Relaxed structures: WMo3STe7

In WMo3STe7, every Mo atom was replaced by Nb, Sn, Ta or Re. Each began in the structure of WMo3STe7, and the atoms and the lattice relaxed within its symmetry.

WMo3STe7 (Pm), relaxed in r2SCAN+rVV10 (VASP):
{"group": "Pm", "cell": {"a": 6.197, "b": 3.461, "c": 14.116, "beta": 91.35}, "sites": [["Mo", "1a", 0.6915, 0, 0.4876], ["Mo", "1b", 0.333, 0.5, 0.5027], ["Mo", "1b", 0.7942, 0.5, 0.0047], ["S", "1a", 0.5684, 0, 0.0864], ["Te", "1a", 0.0798, 0, 0.3926], ["Te", "1a", 0.4413, 0, 0.6424], ["Te", "1a", 0.902, 0, 0.8662], ["Te", "1b", 0.0779, 0.5, 0.1556], ["Te", "1b", 0.4057, 0.5, 0.8983], ["Te", "1b", 0.5818, 0.5, 0.347], ["Te", "1b", 0.9448, 0.5, 0.6006], ["W", "1a", 0.1796, 0, 0.0159]]}

WNb3STe7 (Pm), relaxed in rev-vdW-DF2 (VASP):
{"group": "Pm", "cell": {"a": 6.487, "b": 3.442, "c": 13.616, "beta": 91.97}, "sites": [["Nb", "1a", 0.7082, 0, 0.4912], ["Nb", "1b", 0.338, 0.5, 0.5029], ["Nb", "1b", 0.7781, 0.5, 0.0072], ["S", "1a", 0.5515, 0, 0.0867], ["Te", "1a", 0.0862, 0, 0.3868], ["Te", "1a", 0.4611, 0, 0.6552], ["Te", "1a", 0.8968, 0, 0.8576], ["Te", "1b", 0.0787, 0.5, 0.1606], ["Te", "1b", 0.3896, 0.5, 0.8923], ["Te", "1b", 0.5806, 0.5, 0.3374], ["Te", "1b", 0.9587, 0.5, 0.6092], ["W", "1a", 0.1723, 0, 0.0129]]}

WSn3STe7 (Pm), unstable to distortion according to a learned potential, relaxed in rev-vdW-DF2 (VASP):
{"group": "Pm", "cell": {"a": 7.366, "b": 3.938, "c": 12.498, "beta": 101.62}, "sites": [["S", "1a", 0.566, 0, 0.1149], ["Sn", "1a", 0.7464, 0, 0.5001], ["Sn", "1b", 0.2503, 0.5, 0.4938], ["Sn", "1b", 0.7438, 0.5, 0.0028], ["Te", "1a", 0.0184, 0, 0.3473], ["Te", "1a", 0.4698, 0, 0.6462], ["Te", "1a", 0.9182, 0, 0.875], ["Te", "1b", 0.1459, 0.5, 0.1381], ["Te", "1b", 0.3574, 0.5, 0.8726], ["Te", "1b", 0.5298, 0.5, 0.3493], ["Te", "1b", 0.9778, 0.5, 0.6453], ["W", "1a", 0.2761, 0, 0.0147]]}

WTa3STe7 (Pm), relaxed in rev-vdW-DF2 (VASP):
{"group": "Pm", "cell": {"a": 6.456, "b": 3.442, "c": 13.727, "beta": 92.0}, "sites": [["S", "1a", 0.556, 0, 0.0875], ["Ta", "1a", 0.7076, 0, 0.4908], ["Ta", "1b", 0.3391, 0.5, 0.5022], ["Ta", "1b", 0.7779, 0.5, 0.008], ["Te", "1a", 0.0867, 0, 0.387], ["Te", "1a", 0.4612, 0, 0.6545], ["Te", "1a", 0.8948, 0, 0.8584], ["Te", "1b", 0.0778, 0.5, 0.1604], ["Te", "1b", 0.3882, 0.5, 0.893], ["Te", "1b", 0.5819, 0.5, 0.3373], ["Te", "1b", 0.959, 0.5, 0.6079], ["W", "1a", 0.1698, 0, 0.0131]]}

WRe3STe7 (Pm), unstable to distortion according to a learned potential, relaxed in rev-vdW-DF2 (VASP):
{"group": "Pm", "cell": {"a": 6.188, "b": 3.392, "c": 14.114, "beta": 94.08}, "sites": [["Re", "1a", 0.697, 0, 0.4927], ["Re", "1b", 0.3277, 0.5, 0.5011], ["Re", "1b", 0.7883, 0.5, 0.0039], ["S", "1a", 0.5774, 0, 0.0879], ["Te", "1a", 0.0633, 0, 0.3925], ["Te", "1a", 0.4646, 0, 0.6425], ["Te", "1a", 0.8933, 0, 0.8646], ["Te", "1b", 0.0831, 0.5, 0.1537], ["Te", "1b", 0.4007, 0.5, 0.8943], ["Te", "1b", 0.5598, 0.5, 0.3502], ["Te", "1b", 0.9611, 0.5, 0.6037], ["W", "1a", 0.1837, 0, 0.0129]]}

WSn3STe7 (Pm), held on the lattice of WMo3STe7, relaxed in r2SCAN+rVV10 (VASP):
{"group": "Pm", "cell": {"a": 6.196, "b": 3.461, "c": 14.124, "beta": 91.41}, "sites": [["S", "1a", 0.6266, 0, 0.0934], ["Sn", "1a", 0.591, 0, 0.4636], ["Sn", "1b", 0.1854, 0.5, 0.5338], ["Sn", "1b", 0.8793, 0.5, 0.0108], ["Te", "1a", 0.0119, 0, 0.3751], ["Te", "1a", 0.0177, 0, 0.8443], ["Te", "1a", 0.3467, 0, 0.6973], ["Te", "1b", 0.1965, 0.5, 0.1648], ["Te", "1b", 0.4849, 0.5, 0.8949], ["Te", "1b", 0.5938, 0.5, 0.281], ["Te", "1b", 0.7853, 0.5, 0.6284], ["W", "1a", 0.2809, 0, 0.0125]]}

WSn3STe7 (Pm), held on the lattice of WMo3STe7, relaxed in rev-vdW-DF2 (VASP):
{"group": "Pm", "cell": {"a": 6.211, "b": 3.454, "c": 13.845, "beta": 91.39}, "sites": [["S", "1a", 0.6138, 0, 0.0957], ["Sn", "1a", 0.5924, 0, 0.4634], ["Sn", "1b", 0.1884, 0.5, 0.5332], ["Sn", "1b", 0.877, 0.5, 0.0106], ["Te", "1a", 0.011, 0, 0.8401], ["Te", "1a", 0.0197, 0, 0.3707], ["Te", "1a", 0.3609, 0, 0.6976], ["Te", "1b", 0.1911, 0.5, 0.1694], ["Te", "1b", 0.4787, 0.5, 0.8938], ["Te", "1b", 0.6059, 0.5, 0.2784], ["Te", "1b", 0.7892, 0.5, 0.6333], ["W", "1a", 0.272, 0, 0.0138]]}
